Trigonal RbYTlInI6 from first principles

This crystal was modelled from RbYIn2I6 (R3) by replacing 50% of the In by Tl in an ordered pattern.

r2SCAN: meta-GGA DFT (VASP), gave the structure
HSE06: hybrid DFT (VASP), relaxed for itself
PBEsol: plane-wave DFT (GPAW), relaxed for itself

Computing times, on virtual CPUs of a shared Intel Xeon server
Method | k-points | One run
r2SCAN (VASP) | 3×3×3 | not given
r2SCAN (GPAW) | 3×3×3 | 14 min on 8 CPUs
PBEsol (GPAW) | 3×3×3 | 2.8 min on 2 CPUs
SCAN (GPAW) | 3×3×3 | 20 min on 4 CPUs
MS-PBEl (VASP) | 3×3×3 | not given
DD-RSH-CAM (VASP) | 2×2×2 | not given
HSE06 (VASP) | 2×2×2 | not given
One run is the wall time to compute the 10-atom cell from scratch, at fixed geometry with those k-points, plus any analysis of its bands, orbitals and charges, which differs between methods. One run of DD-RSH-CAM (VASP) leaves out the run for its permittivity. Semilocal runs correct the energies, forces and stresses of HSE06 (VASP) for a coarse k-mesh, and a single run's time leaves them out.

Spin-orbit coupling is left out of the properties listed below, though the crystal holds I and Tl. The formation energy's elemental references include the I2 molecule. The HSE06 k-mesh is coarse, which can put its gap about 0.05 eV off.

The crystal is trigonal (R3). Its primitive cell in JSON:
{"lattice_angstrom": [[4.3191, 2.4936, 7.5066], [-4.3191, 2.4936, 7.5066], [0.0, -4.9873, 7.5066]], "species": ["Rb", "Y", "Tl", "In", "I", "I", "I", "I", "I", "I"], "fractional": [[0.9999, 0.9999, 0.9999], [0.5106, 0.5106, 0.5106], [0.7075, 0.7075, 0.7075], [0.1922, 0.1922, 0.1922], [0.3189, 0.8797, 0.5819], [0.8797, 0.5819, 0.3189], [0.5819, 0.3189, 0.8797], [0.7413, 0.1584, 0.4082], [0.1584, 0.4082, 0.7413], [0.4082, 0.7413, 0.1584]]}

At 0 K, PBEsol finds no imaginary vibration at the zone centre.

Property | r2SCAN | HSE06 | PBEsol
Band gap (eV) | 2.95 | 3.53 | 2.34
Formation energy (eV/atom) | −1.391 | −1.303 | −1.245
Volume per atom (Å³) | 48.51 | 49.57 | 45.73
Bulk modulus (GPa) | 12 | n/a | 12

In r2SCAN the gap is nearly direct; the valence edge is mainly I p and In s; the conduction edge is mainly Y d.